Relaxed structures: Mg2Ge

In Mg2Ge, a fraction x of the Mg atoms was replaced by Cd. Every composition used one cell of 12 atoms with 8 of these sites, and the atoms and the lattice relaxed.

Mg2Ge (Fm-3m), relaxed in r2SCAN (our DFT code):
{"group": "Fm-3m", "cell": {"a": 6.367}, "sites": [["Ge", "4a", 0, 0, 0], ["Mg", "8c", 0.25, 0.25, 0.25]]}

Mg3CdGe2 (Pn-3m), relaxed in PBEsol (GPAW):
{"group": "Pn-3m", "origin": 2, "cell": {"a": 6.385}, "sites": [["Cd", "2a", 0.25, 0.25, 0.25], ["Ge", "4b", 0, 0, 0], ["Mg", "6d", 0.25, 0.25, 0.75]]}

MgCdGe (F-43m), relaxed in PBEsol (GPAW):
{"group": "F-43m", "cell": {"a": 6.385}, "sites": [["Cd", "4d", 0.25, 0.25, 0.75], ["Ge", "4a", 0, 0, 0], ["Mg", "4c", 0.25, 0.25, 0.25]]}

MgCd3Ge2 (Pn-3m), relaxed in PBEsol (GPAW):
{"group": "Pn-3m", "origin": 2, "cell": {"a": 6.433}, "sites": [["Cd", "6d", 0.25, 0.25, 0.75], ["Ge", "4c", 0, 0, 0.5], ["Mg", "2a", 0.25, 0.25, 0.25]]}

Cd2Ge (Fm-3m), relaxed in PBEsol (GPAW):
{"group": "Fm-3m", "cell": {"a": 6.463}, "sites": [["Cd", "8c", 0.25, 0.25, 0.25], ["Ge", "4a", 0, 0, 0]]}
